Relaxed structures: MgZn4O5

Films of MgZn4O5 with (100) faces were cut to different thicknesses. Each has the bulk's composition, and bare surfaces. Indices refer to the conventional cell of the ordered crystal (I-4). On the cubic axes of the simpler crystal in which Mg and Zn aren't told apart, (100) is of the type {310}. The in-plane lattice was held at the bulk's, and all atoms relaxed.

The (100) surface of MgZn4O5 (I-4), 3.6 Å film, relaxed in PBEsol:
10
Lattice="7.1955 0 0 0 4.5521 0 0 0 15.8739" pbc="T T F"
O 5.902 4.103 6.8
O 1.422 2.232 7.026
Zn 5.429 1.219 7.311
Zn 2.484 3.651 7.383
O 3.598 0.487 7.937
Mg 0 3.279 7.937
Zn 4.711 3.651 8.49
Zn 1.766 1.219 8.563
O 5.774 2.232 8.848
O 1.294 4.103 9.073

The (100) surface of MgZn4O5 (I-4), 7.2 Å film, relaxed in PBEsol:
20
Lattice="7.1955 0 0 0 4.5521 0 0 0 19.4717" pbc="T T F"
O 5.382 3.926 6.468
Zn 3.5 3.406 6.87
O 1.829 2.6 7.193
Zn 5.177 0.948 7.439
Mg 0.018 3.388 7.625
O 3.581 0.218 8.303
O 5.794 2.29 8.581
Zn 2.103 1.383 8.724
O 0.649 0.088 9.113
Zn 4.335 3.376 9.46
Zn 6.458 1.1 10.012
O 2.948 2.364 10.359
Zn 1.495 3.659 10.748
O 4.999 0.014 10.89
O 0.017 2.494 11.168
Mg 3.58 1.112 11.847
Zn 5.616 3.224 12.033
O 1.769 0.324 12.278
Zn 0.097 1.13 12.602
O 5.411 1.649 13.004

The (100) surface of MgZn4O5 (I-4), 10.8 Å film, relaxed in PBEsol:
30
Lattice="7.1955 0 0 0 4.5521 0 0 0 23.0695" pbc="T T F"
O 5.405 3.919 6.558
Zn 3.509 3.388 6.919
O 1.8 2.598 7.129
Zn 5.205 0.919 7.594
Mg 7.176 3.366 7.604
O 3.582 0.17 8.362
Zn 2.052 1.318 8.587
O 5.846 2.284 8.703
O 0.599 0.056 9.127
Zn 4.388 3.388 9.591
O 2.85 2.326 10.148
Zn 6.521 1.138 10.175
Zn 1.362 3.504 10.609
O 5.121 0.027 10.963
Mg 3.598 1.145 11.535
O 0 2.369 11.535
O 2.075 0.027 12.107
Zn 5.833 3.504 12.46
Zn 0.674 1.138 12.895
O 4.346 2.326 12.922
Zn 2.808 3.388 13.479
O 6.596 0.056 13.943
O 1.349 2.284 14.367
Zn 5.144 1.318 14.482
O 3.613 0.17 14.708
Zn 1.99 0.919 15.476
Mg 0.019 3.366 15.465
O 5.395 2.598 15.941
Zn 3.687 3.388 16.15
O 1.791 3.919 16.511

The (100) surface of MgZn4O5 (I-4), 14.4 Å film, relaxed in PBEsol:
40
Lattice="7.1955 0 0 0 4.5521 0 0 0 26.6673" pbc="T T F"
O 5.415 3.9 6.569
Zn 3.503 3.381 6.898
O 1.795 2.591 7.118
Zn 5.214 0.913 7.588
Mg 7.186 3.358 7.626
O 3.569 0.182 8.317
Zn 2.037 1.315 8.581
O 5.859 2.265 8.714
O 0.624 0.03 9.165
Zn 4.371 3.382 9.529
O 2.84 2.335 10.128
Zn 6.542 1.116 10.191
Zn 1.388 3.515 10.691
O 5.081 0.023 10.905
Mg 3.571 1.152 11.503
O 0.045 2.319 11.558
O 2.122 0.026 12.202
Zn 5.79 3.417 12.321
O 4.29 2.302 12.938
Zn 0.751 1.171 13.021
Zn 2.847 3.447 13.647
O 6.503 0.026 13.729
Zn 5.003 1.141 14.347
O 1.476 2.302 14.466
O 3.553 0.043 15.109
Mg 0.027 3.428 15.164
O 5.712 2.299 15.762
Zn 2.21 1.239 15.976
O 0.757 0.059 16.54
Zn 4.251 3.392 16.476
Zn 6.422 1.106 17.138
O 2.974 2.306 17.502
O 4.934 4.541 17.953
Zn 1.561 3.591 18.086
O 0.029 2.458 18.35
Mg 3.607 1.082 19.041
Zn 5.579 3.189 19.079
O 1.803 0.315 19.55
Zn 0.095 1.105 19.769
O 5.378 1.624 20.098
